Relaxed structures: LiInSi2O6

Films of LiInSi2O6 with (001) faces were cut to different thicknesses. Each has the bulk's composition, and bare surfaces. The in-plane lattice was held at the bulk's, and all atoms relaxed.

The (001) surface of LiInSi2O6 (C2/c), 5.1 Å film, relaxed in HSE06 (VASP):
20
Lattice="6.7185 -0.0074 0 -0.4995 6.6999 0 0 0 17.632" pbc="T T F"
O 0.4 4.792 6.166
Li -0.114 3.085 6.342
O 6.519 0.59 6.41
O 2.541 0.276 6.572
In 4.508 0.544 6.844
Si 0.57 6.229 6.78
O 4.824 2.64 7.284
O 4.473 5.347 8.111
Si 4.368 3.672 8.417
O 0.379 6.09 8.466
O 3.052 3.194 9.166
Si 5.781 5.604 9.215
O 5.676 3.93 9.521
O 5.324 6.637 10.348
In 6.141 2.032 10.788
Si 2.86 3.055 10.852
O 1.389 2.308 11.06
O 4.129 1.986 11.222
Li 3.544 6.199 11.29
O 3.031 4.492 11.466

The (001) surface of LiInSi2O6 (C2/c), 7.6 Å film, relaxed in r2SCAN (VASP):
30
Lattice="6.6983 -0.0064 0 -0.4971 6.6798 0 0 0 20.1652" pbc="T T F"
O 0.839 4.871 6.538
Li 0.556 3.084 6.634
O 0.195 0.726 6.801
O 2.814 0.514 7.12
O 4.339 5.025 7.126
Si 0.924 6.319 7.147
In 4.86 0.421 7.194
O 5.066 2.527 7.982
Si 4.305 3.941 8.232
O 2.825 3.618 8.902
O 0.717 6.043 8.882
O 5.359 0.2 9.385
O 5.333 4.389 9.631
Si 6.08 5.885 9.776
In 5.507 2.196 10.083
Li 2.319 5.98 10.083
Si 2.446 3.044 10.389
O 1.009 2.189 10.535
O 3.528 1.902 10.781
O 2.499 4.387 11.283
O -0.073 6.311 11.264
Si 0.637 1.132 11.933
O 5.869 1.78 12.184
O 1.716 1.245 13.039
In 3.784 1.42 12.972
Si 2.76 4.613 13.018
O 3.53 6.067 13.045
O 3.933 3.47 13.364
Li 6.258 4.003 13.531
O 1.321 4.423 13.628

The (001) surface of LiInSi2O6 (C2/c), 10.1 Å film, relaxed in HSE06 (VASP):
40
Lattice="6.7185 -0.0074 0 -0.4995 6.6999 0 0 0 22.6985" pbc="T T F"
O 0.948 5.037 6.554
Li 0.636 3.276 6.748
O 0.27 0.858 6.788
O 4.549 5.19 7.027
In 4.958 0.542 7.217
Si 0.944 6.459 7.201
O 2.868 0.608 7.386
O 5.066 2.645 7.916
Si 4.412 4.115 8.147
O 2.928 3.987 8.797
O 0.66 6.232 8.923
Li 2.558 0.789 9.294
O 5.391 0.328 9.405
O 5.375 4.492 9.549
Si 6.059 5.974 9.801
O 1.006 2.546 9.89
In 5.687 2.32 10.024
Si 2.371 3.316 10.156
O 3.493 2.16 10.584
O 2.321 4.447 11.329
O -0.285 6.133 11.369
O 5.761 1.712 12.114
Si 0.164 0.564 12.542
In 3.567 1.552 12.674
O 1.53 1.333 12.809
Si 2.696 4.598 12.898
O 3.379 6.08 13.15
O 3.863 3.544 13.294
Li -0.022 3.09 13.405
O 1.376 4.348 13.776
O 5.826 6.586 13.902
Si 4.342 6.458 14.552
O 4.188 1.228 14.783
O 6.386 3.264 15.312
In 4.296 3.33 15.481
Si 1.092 4.12 15.498
O 4.205 5.382 15.671
O 2.265 3.021 15.911
Li 1.899 0.604 15.951
O 1.088 5.542 16.144
